Relaxed structures: SrPd2Si2

In SrPd2Si2, every Sr atom was replaced by Ba or Eu. Each began in the structure of SrPd2Si2, and the atoms and the lattice relaxed within its symmetry.

SrPd2Si2 (P4/nmm), relaxed in PBEsol (our DFT code):
{"group": "P4/nmm", "origin": 2, "cell": {"a": 4.254, "c": 9.985}, "sites": [["Pd", "2a", 0.25, 0.75, 0], ["Pd", "2c", 0.25, 0.25, 0.3758], ["Si", "2b", 0.25, 0.75, 0.5], ["Si", "2c", 0.25, 0.25, 0.1239], ["Sr", "2c", 0.25, 0.25, 0.7461]]}

SrPd2Si2 (P4/nmm), relaxed in PBEsol+U (VASP):
{"group": "P4/nmm", "origin": 2, "cell": {"a": 4.256, "c": 9.993}, "sites": [["Pd", "2a", 0.25, 0.75, 0], ["Pd", "2c", 0.25, 0.25, 0.3757], ["Si", "2b", 0.25, 0.75, 0.5], ["Si", "2c", 0.25, 0.25, 0.1237], ["Sr", "2c", 0.25, 0.25, 0.7462]]}

SrPd2Si2 (P4/nmm), relaxed in MS-B86bl (VASP):
{"group": "P4/nmm", "origin": 2, "cell": {"a": 4.295, "c": 10.083}, "sites": [["Pd", "2a", 0.25, 0.75, 0], ["Pd", "2c", 0.25, 0.25, 0.378], ["Si", "2b", 0.25, 0.75, 0.5], ["Si", "2c", 0.25, 0.25, 0.1215], ["Sr", "2c", 0.25, 0.25, 0.7459]]}

SrPd2Si2 (P4/nmm), relaxed in HSE06 (our DFT code):
{"group": "P4/nmm", "origin": 2, "cell": {"a": 4.283, "c": 10.074}, "sites": [["Pd", "2a", 0.25, 0.75, 0], ["Pd", "2c", 0.25, 0.25, 0.377], ["Si", "2b", 0.25, 0.75, 0.5], ["Si", "2c", 0.25, 0.25, 0.1204], ["Sr", "2c", 0.25, 0.25, 0.7451]]}

SrPd2Si2 (P4/nmm), relaxed in HSEsol (our DFT code):
{"group": "P4/nmm", "origin": 2, "cell": {"a": 4.245, "c": 9.981}, "sites": [["Pd", "2a", 0.25, 0.75, 0], ["Pd", "2c", 0.25, 0.25, 0.3763], ["Si", "2b", 0.25, 0.75, 0.5], ["Si", "2c", 0.25, 0.25, 0.1214], ["Sr", "2c", 0.25, 0.25, 0.7452]]}

BaPd2Si2 (P4/nmm), unstable to distortion according to a learned potential, relaxed in r2SCAN (our DFT code):
{"group": "P4/nmm", "origin": 2, "cell": {"a": 4.34, "c": 11.116}, "sites": [["Ba", "2c", 0.25, 0.25, 0.7446], ["Pd", "2a", 0.25, 0.75, 0], ["Pd", "2c", 0.25, 0.25, 0.3978], ["Si", "2b", 0.25, 0.75, 0.5], ["Si", "2c", 0.25, 0.25, 0.1016]]}

BaPd2Si2 (P4/nmm), unstable to distortion according to a learned potential, relaxed in MS-B86bl (VASP):
{"group": "P4/nmm", "origin": 2, "cell": {"a": 4.34, "c": 11.087}, "sites": [["Ba", "2c", 0.25, 0.25, 0.7441], ["Pd", "2a", 0.25, 0.75, 0], ["Pd", "2c", 0.25, 0.25, 0.3976], ["Si", "2b", 0.25, 0.75, 0.5], ["Si", "2c", 0.25, 0.25, 0.1019]]}

BaPd2Si2 (P4/nmm), unstable to distortion according to a learned potential, relaxed in HSEsol (our DFT code):
{"group": "P4/nmm", "origin": 2, "cell": {"a": 4.309, "c": 10.656}, "sites": [["Ba", "2c", 0.25, 0.25, 0.7429], ["Pd", "2a", 0.25, 0.75, 0], ["Pd", "2c", 0.25, 0.25, 0.3899], ["Si", "2b", 0.25, 0.75, 0.5], ["Si", "2c", 0.25, 0.25, 0.1066]]}

EuPd2Si2 (P4/nmm), spin-polarized, relaxed in PBEsol+U (VASP):
{"group": "P4/nmm", "origin": 2, "cell": {"a": 4.23, "c": 9.896}, "sites": [["Eu", "2c", 0.25, 0.25, 0.745], ["Pd", "2a", 0.25, 0.75, 0], ["Pd", "2c", 0.25, 0.25, 0.3752], ["Si", "2b", 0.25, 0.75, 0.5], ["Si", "2c", 0.25, 0.25, 0.1264]]}

EuPd2Si2 (P4/nmm), spin-polarized, relaxed in r2SCAN (our DFT code):
{"group": "P4/nmm", "origin": 2, "cell": {"a": 4.248, "c": 9.907}, "sites": [["Eu", "2c", 0.25, 0.25, 0.7452], ["Pd", "2a", 0.25, 0.75, 0], ["Pd", "2c", 0.25, 0.25, 0.3762], ["Si", "2b", 0.25, 0.75, 0.5], ["Si", "2c", 0.25, 0.25, 0.1272]]}

EuPd2Si2 (P4/nmm), spin-polarized, relaxed in MS-B86bl (VASP):
{"group": "P4/nmm", "origin": 2, "cell": {"a": 4.235, "c": 9.879}, "sites": [["Eu", "2c", 0.25, 0.25, 0.7447], ["Pd", "2a", 0.25, 0.75, 0], ["Pd", "2c", 0.25, 0.25, 0.3764], ["Si", "2b", 0.25, 0.75, 0.5], ["Si", "2c", 0.25, 0.25, 0.1278]]}

EuPd2Si2 (P4/nmm), spin-polarized, relaxed in HSE06 (our DFT code):
{"group": "P4/nmm", "origin": 2, "cell": {"a": 4.264, "c": 9.943}, "sites": [["Eu", "2c", 0.25, 0.25, 0.7439], ["Pd", "2a", 0.25, 0.75, 0], ["Pd", "2c", 0.25, 0.25, 0.3763], ["Si", "2b", 0.25, 0.75, 0.5], ["Si", "2c", 0.25, 0.25, 0.1236]]}

EuPd2Si2 (P4/nmm), spin-polarized, relaxed in HSEsol (our DFT code):
{"group": "P4/nmm", "origin": 2, "cell": {"a": 4.225, "c": 9.841}, "sites": [["Eu", "2c", 0.25, 0.25, 0.744], ["Pd", "2a", 0.25, 0.75, 0], ["Pd", "2c", 0.25, 0.25, 0.3758], ["Si", "2b", 0.25, 0.75, 0.5], ["Si", "2c", 0.25, 0.25, 0.1246]]}
